Relaxed structures: TaNbC2

One point defect at a time was put into TaNbC2: Ta vacancy; C interstitial; H interstitial. The perfect cell has 28 atoms. Its lattice was held, and the atoms relaxed.

A neutral Ta vacancy in TaNbC2 (R-3m), 28-atom cell, relaxed in PBEsol (VASP):
{"group": "R-3", "cell": {"a": 8.315, "c": 15.413}, "sites": [["C", "6c", 0, 0, 0.2495], ["C", "18f", 0.0475, 0.2378, 0.9163], ["C", "18f", 0.0498, 0.2439, 0.4166], ["Nb", "3a", 0, 0, 0], ["Nb", "18f", 0.0525, 0.2322, 0.6618], ["Ta", "18f", 0.052, 0.2446, 0.168]]}

A neutral C interstitial in TaNbC2 (R-3m), 28-atom cell, relaxed in PBEsol (VASP):
29
Lattice="-1.5714 4.5363 -5.1378 -3.1429 -3.6291 -5.1378 -4.7143 0.9073 5.1378" pbc="T T T"
Nb -4.722 0.872 -10.197
C -4.758 0.908 -6.439
Nb -5.057 -0.828 -5.194
Nb -6.312 1.825 -5.13
Nb -3.151 1.849 -5.147
C -3.151 -1.43 -4.776
C -3.15 -0.131 -4.01
C -4.729 2.712 -3.854
C -4.858 -2.751 -3.782
C -6.372 0.036 -3.805
C -7.759 2.691 -3.806
C -1.609 2.7 -3.809
Ta -3.166 -1.899 -2.572
Ta -7.886 0.908 -2.578
Ta -4.689 0.891 -2.612
Ta -1.61 0.875 -2.57
Ta -3.181 3.603 -2.595
Ta -6.344 -1.815 -2.543
Ta -6.307 3.625 -2.548
C -4.653 -0.933 -1.347
C -1.572 -0.917 -1.308
C -6.273 1.812 -1.331
C -3.233 1.799 -1.341
C -4.754 4.549 -1.288
C -7.872 -0.801 -1.107
Nb -5.975 0.101 -0.068
Nb -3.083 -0.017 -0.014
Nb -4.795 2.762 0.031
C -4.666 0.939 1.335

A neutral H interstitial in TaNbC2 (R-3m), 28-atom cell, relaxed in PBEsol (VASP):
{"group": "R3", "cell": {"a": 8.315, "c": 15.413}, "sites": [["C", "3a", 0, 0, 0.4622], ["C", "3a", 0, 0, 0.9595], ["C", "9b", 0.0474, 0.238, 0.6271], ["C", "9b", 0.0489, 0.2364, 0.1283], ["C", "9b", 0.1435, 0.7139, 0.9602], ["C", "9b", 0.1456, 0.7175, 0.4642], ["H", "3a", 0, 0, 0.0344], ["Nb", "3a", 0, 0, 0.7118], ["Nb", "9b", 0.0456, 0.2376, 0.379], ["Nb", "9b", 0.1278, 0.7195, 0.7137], ["Ta", "3a", 0, 0, 0.2115], ["Ta", "9b", 0.0453, 0.238, 0.8763], ["Ta", "9b", 0.1453, 0.7157, 0.2124]]}
